Relaxed structures: Al2Si4O11

In Al2Si4O11, every Al atom was replaced by Sc, Ga or In. Each began in the structure of Al2Si4O11, and the atoms and the lattice relaxed within its symmetry.

Al2Si4O11 (P-1), relaxed in r2SCAN+rVV10:
{"group": "P-1", "cell": {"a": 5.181, "b": 5.188, "c": 9.364, "alpha": 85.86, "beta": 79.26, "gamma": 61.37}, "sites": [["Al", "2i", 0.1879, 0.1873, 0.9998], ["O", "1a", 0, 0, 0], ["O", "2i", 0.061, 0.2811, 0.3686], ["O", "2i", 0.1164, 0.4895, 0.8749], ["O", "2i", 0.3998, 0.1812, 0.632], ["O", "2i", 0.4489, 0.0758, 0.1259], ["O", "2i", 0.4615, 0.6429, 0.6755], ["Si", "2i", 0.2326, 0.5102, 0.7021], ["Si", "2i", 0.4127, 0.1371, 0.2993]]}

Sc2Si4O11 (P-1), unstable to distortion according to a learned potential, relaxed in rVV10:
{"group": "P-1", "cell": {"a": 5.336, "b": 5.34, "c": 9.941, "alpha": 88.04, "beta": 81.18, "gamma": 63.28}, "sites": [["O", "1a", 0, 0, 0], ["O", "2i", 0.0981, 0.3029, 0.3704], ["O", "2i", 0.1105, 0.4978, 0.8561], ["O", "2i", 0.3955, 0.1905, 0.629], ["O", "2i", 0.3971, 0.6858, 0.6634], ["O", "2i", 0.4628, 0.0738, 0.1445], ["Sc", "2i", 0.201, 0.2007, 0.0001], ["Si", "2i", 0.2025, 0.5181, 0.6919], ["Si", "2i", 0.441, 0.1266, 0.3091]]}

Sc2Si4O11 (P-1), unstable to distortion according to a learned potential, relaxed in r2SCAN+rVV10:
{"group": "P-1", "cell": {"a": 5.288, "b": 5.292, "c": 9.824, "alpha": 88.18, "beta": 81.22, "gamma": 63.27}, "sites": [["O", "1a", 0, 0, 0], ["O", "2i", 0.099, 0.304, 0.3706], ["O", "2i", 0.1097, 0.4973, 0.8556], ["O", "2i", 0.3949, 0.1898, 0.6287], ["O", "2i", 0.3958, 0.6855, 0.6635], ["O", "2i", 0.4631, 0.0734, 0.145], ["Sc", "2i", 0.2012, 0.2008, 0.0001], ["Si", "2i", 0.2017, 0.5174, 0.6913], ["Si", "2i", 0.4418, 0.127, 0.3098]]}

Sc2Si4O11 (P-1), unstable to distortion according to a learned potential, relaxed in HSE06+D3(BJ):
{"group": "P-1", "cell": {"a": 5.272, "b": 5.275, "c": 9.844, "alpha": 87.92, "beta": 81.1, "gamma": 63.33}, "sites": [["O", "1a", 0, 0, 0], ["O", "2i", 0.0988, 0.3014, 0.3686], ["O", "2i", 0.1093, 0.4983, 0.8567], ["O", "2i", 0.3951, 0.1922, 0.6309], ["O", "2i", 0.3959, 0.6878, 0.6656], ["O", "2i", 0.4628, 0.0724, 0.1438], ["Sc", "2i", 0.2008, 0.2004, 0.0001], ["Si", "2i", 0.2017, 0.5194, 0.6931], ["Si", "2i", 0.4415, 0.1249, 0.3078]]}

Ga2Si4O11 (P-1), unstable to distortion according to a learned potential, relaxed in r2SCAN+D3(BJ):
{"group": "P-1", "cell": {"a": 5.263, "b": 5.269, "c": 9.478, "alpha": 86.39, "beta": 80.6, "gamma": 61.38}, "sites": [["Ga", "2i", 0.1898, 0.1894, 0.9999], ["O", "1a", 0, 0, 0], ["O", "2i", 0.0766, 0.301, 0.3652], ["O", "2i", 0.129, 0.4891, 0.8718], ["O", "2i", 0.4042, 0.1803, 0.6348], ["O", "2i", 0.4306, 0.6622, 0.6693], ["O", "2i", 0.4531, 0.092, 0.129], ["Si", "2i", 0.2257, 0.5083, 0.7007], ["Si", "2i", 0.4231, 0.1417, 0.3005]]}

Ga2Si4O11 (P-1), unstable to distortion according to a learned potential, relaxed in rVV10:
{"group": "P-1", "cell": {"a": 5.321, "b": 5.328, "c": 9.58, "alpha": 86.29, "beta": 80.73, "gamma": 61.46}, "sites": [["Ga", "2i", 0.1899, 0.1895, 0.9999], ["O", "1a", 0, 0, 0], ["O", "2i", 0.0754, 0.3022, 0.3657], ["O", "2i", 0.134, 0.4892, 0.8713], ["O", "2i", 0.4052, 0.179, 0.6344], ["O", "2i", 0.433, 0.6604, 0.6663], ["O", "2i", 0.4531, 0.097, 0.1294], ["Si", "2i", 0.2279, 0.5069, 0.6998], ["Si", "2i", 0.4216, 0.1438, 0.3013]]}

Ga2Si4O11 (P-1), unstable to distortion according to a learned potential, relaxed in r2SCAN+rVV10:
{"group": "P-1", "cell": {"a": 5.265, "b": 5.272, "c": 9.451, "alpha": 86.42, "beta": 80.63, "gamma": 61.35}, "sites": [["Ga", "2i", 0.1898, 0.1894, 0.9999], ["O", "1a", 0, 0, 0], ["O", "2i", 0.0765, 0.3004, 0.3662], ["O", "2i", 0.129, 0.4891, 0.8715], ["O", "2i", 0.4032, 0.1799, 0.6338], ["O", "2i", 0.4316, 0.6608, 0.6683], ["O", "2i", 0.4533, 0.0923, 0.1292], ["Si", "2i", 0.2257, 0.5081, 0.6999], ["Si", "2i", 0.4232, 0.142, 0.3014]]}

Ga2Si4O11 (P-1), unstable to distortion according to a learned potential, relaxed in HSE06+D3(BJ):
{"group": "P-1", "cell": {"a": 5.252, "b": 5.257, "c": 9.501, "alpha": 86.15, "beta": 80.55, "gamma": 61.42}, "sites": [["Ga", "2i", 0.1898, 0.1894, 0.9999], ["O", "1a", 0, 0, 0], ["O", "2i", 0.077, 0.2989, 0.364], ["O", "2i", 0.1289, 0.4898, 0.8721], ["O", "2i", 0.4042, 0.1826, 0.6361], ["O", "2i", 0.4301, 0.6645, 0.6706], ["O", "2i", 0.453, 0.0915, 0.1285], ["Si", "2i", 0.2254, 0.5101, 0.7017], ["Si", "2i", 0.4232, 0.1398, 0.2993]]}

In2Si4O11 (P-1), unstable to distortion according to a learned potential, relaxed in r2SCAN+D3(BJ):
{"group": "P-1", "cell": {"a": 5.356, "b": 5.362, "c": 9.863, "alpha": 88.08, "beta": 82.68, "gamma": 62.32}, "sites": [["In", "2i", 0.2046, 0.2047, 0.0005], ["O", "1a", 0, 0, 0], ["O", "2i", 0.1048, 0.3145, 0.3669], ["O", "2i", 0.1362, 0.5001, 0.8543], ["O", "2i", 0.3908, 0.1813, 0.632], ["O", "2i", 0.3942, 0.6772, 0.6527], ["O", "2i", 0.4715, 0.1037, 0.1465], ["Si", "2i", 0.206, 0.5108, 0.6895], ["Si", "2i", 0.4463, 0.1416, 0.3115]]}

In2Si4O11 (P-1), unstable to distortion according to a learned potential, relaxed in rVV10:
{"group": "P-1", "cell": {"a": 5.413, "b": 5.42, "c": 9.968, "alpha": 87.94, "beta": 82.96, "gamma": 62.26}, "sites": [["In", "2i", 0.2045, 0.2046, 0.0004], ["O", "1a", 0, 0, 0], ["O", "2i", 0.1044, 0.3161, 0.367], ["O", "2i", 0.1437, 0.5015, 0.8542], ["O", "2i", 0.3911, 0.1797, 0.632], ["O", "2i", 0.3955, 0.6755, 0.6495], ["O", "2i", 0.4732, 0.1115, 0.1465], ["Si", "2i", 0.2081, 0.5093, 0.6891], ["Si", "2i", 0.4458, 0.1446, 0.3118]]}

In2Si4O11 (P-1), unstable to distortion according to a learned potential, relaxed in r2SCAN+rVV10:
{"group": "P-1", "cell": {"a": 5.358, "b": 5.365, "c": 9.837, "alpha": 88.09, "beta": 82.64, "gamma": 62.31}, "sites": [["In", "2i", 0.2047, 0.2047, 0.0005], ["O", "1a", 0, 0, 0], ["O", "2i", 0.1042, 0.3144, 0.3678], ["O", "2i", 0.1365, 0.5001, 0.8541], ["O", "2i", 0.3911, 0.181, 0.6311], ["O", "2i", 0.395, 0.6767, 0.6518], ["O", "2i", 0.4715, 0.1038, 0.1468], ["Si", "2i", 0.2065, 0.5106, 0.6888], ["Si", "2i", 0.4459, 0.1418, 0.3122]]}

In2Si4O11 (P-1), unstable to distortion according to a learned potential, relaxed in HSE06+D3(BJ):
{"group": "P-1", "cell": {"a": 5.347, "b": 5.352, "c": 9.862, "alpha": 87.85, "beta": 82.65, "gamma": 62.26}, "sites": [["In", "2i", 0.2038, 0.2038, 0.0003], ["O", "1a", 0, 0, 0], ["O", "2i", 0.1044, 0.3131, 0.3654], ["O", "2i", 0.1374, 0.5004, 0.8554], ["O", "2i", 0.3912, 0.1825, 0.6338], ["O", "2i", 0.3948, 0.6783, 0.6541], ["O", "2i", 0.4709, 0.1048, 0.1452], ["Si", "2i", 0.2067, 0.5117, 0.6909], ["Si", "2i", 0.4458, 0.141, 0.3098]]}

Sc2Si4O11 (P-1), held on the lattice of Al2Si4O11, relaxed in r2SCAN+D3(BJ):
{"group": "P-1", "cell": {"a": 5.18, "b": 5.186, "c": 9.388, "alpha": 85.82, "beta": 79.24, "gamma": 61.37}, "sites": [["O", "1a", 0, 0, 0], ["O", "2i", 0.0556, 0.268, 0.3925], ["O", "2i", 0.1276, 0.5045, 0.8489], ["O", "2i", 0.3893, 0.1834, 0.6127], ["O", "2i", 0.4516, 0.0834, 0.1531], ["O", "2i", 0.4815, 0.6284, 0.6497], ["Sc", "2i", 0.2018, 0.1992, 0.999], ["Si", "2i", 0.2366, 0.5157, 0.6773], ["Si", "2i", 0.408, 0.138, 0.3256]]}

Sc2Si4O11 (P-1), held on the lattice of Al2Si4O11, relaxed in rVV10:
{"group": "P-1", "cell": {"a": 5.23, "b": 5.236, "c": 9.475, "alpha": 85.7, "beta": 79.32, "gamma": 61.48}, "sites": [["O", "1a", 0, 0, 0], ["O", "2i", 0.0565, 0.2657, 0.3924], ["O", "2i", 0.1278, 0.5052, 0.8494], ["O", "2i", 0.3877, 0.1845, 0.6129], ["O", "2i", 0.4525, 0.0837, 0.1525], ["O", "2i", 0.4824, 0.628, 0.6493], ["Sc", "2i", 0.2017, 0.1992, 0.999], ["Si", "2i", 0.2359, 0.5168, 0.6776], ["Si", "2i", 0.4088, 0.137, 0.3251]]}

Sc2Si4O11 (P-1), held on the lattice of Al2Si4O11, relaxed in r2SCAN+rVV10:
{"group": "P-1", "cell": {"a": 5.182, "b": 5.189, "c": 9.364, "alpha": 85.86, "beta": 79.27, "gamma": 61.36}, "sites": [["O", "1a", 0, 0, 0], ["O", "2i", 0.0547, 0.2674, 0.3934], ["O", "2i", 0.1281, 0.5047, 0.8487], ["O", "2i", 0.3886, 0.1828, 0.6121], ["O", "2i", 0.4515, 0.0839, 0.1534], ["O", "2i", 0.4837, 0.6262, 0.6489], ["Sc", "2i", 0.2019, 0.1992, 0.9988], ["Si", "2i", 0.2373, 0.5154, 0.6767], ["Si", "2i", 0.4073, 0.1387, 0.3264]]}

Sc2Si4O11 (P-1), held on the lattice of Al2Si4O11, relaxed in HSE06+D3(BJ):
{"group": "P-1", "cell": {"a": 5.165, "b": 5.169, "c": 9.405, "alpha": 85.56, "beta": 79.14, "gamma": 61.41}, "sites": [["O", "1a", 0, 0, 0], ["O", "2i", 0.0564, 0.2649, 0.3913], ["O", "2i", 0.1258, 0.5048, 0.8495], ["O", "2i", 0.3885, 0.1856, 0.6134], ["O", "2i", 0.452, 0.081, 0.1524], ["O", "2i", 0.4809, 0.6302, 0.6518], ["Sc", "2i", 0.2015, 0.1989, 0.9992], ["Si", "2i", 0.2356, 0.5174, 0.6785], ["Si", "2i", 0.4088, 0.1356, 0.3241]]}
